Relaxed structures: P

In pure P, a fraction x of the P atoms was replaced by As. Every composition used one cell of 4 atoms, and the atoms and the lattice relaxed.

P (Cmce), relaxed in PBE+D3(BJ) (VASP):
{"group": "Cmce", "cell": {"a": 3.317, "b": 10.194, "c": 4.173}, "sites": [["P", "8f", 0, 0.1061, 0.5726]]}

AsP3 (Cm), relaxed in PBE+D3(BJ) (VASP):
{"group": "Cm", "cell": {"a": 10.369, "b": 3.428, "c": 4.211, "beta": 90.82}, "sites": [["As", "2a", 0.3833, 0, 0.9288], ["P", "2a", 0.1071, 0.5, 0.0865], ["P", "2a", 0.109, 0, 0.4351], ["P", "2a", 0.4006, 0.5, 0.5496]]}

AsP (Cmc21), relaxed in PBE+D3(BJ) (VASP):
{"group": "Cmc2_1", "cell": {"a": 3.557, "b": 10.555, "c": 4.194}, "sites": [["As", "4a", 0, 0.1333, 0.4384], ["P", "4a", 0, 0.3527, 0.5616]]}

As3P (Cm), relaxed in PBE+D3(BJ) (VASP):
{"group": "Cm", "cell": {"a": 10.667, "b": 3.647, "c": 4.264, "beta": 90.78}, "sites": [["As", "2a", 0.109, 0, 0.4584], ["As", "2a", 0.1143, 0.5, 0.0624], ["As", "2a", 0.3843, 0, 0.9238], ["P", "2a", 0.3923, 0.5, 0.5554]]}

As (Cmce), relaxed in PBE+D3(BJ) (VASP):
{"group": "Cmce", "cell": {"a": 3.749, "b": 10.827, "c": 4.283}, "sites": [["As", "8f", 0, 0.1129, 0.5547]]}
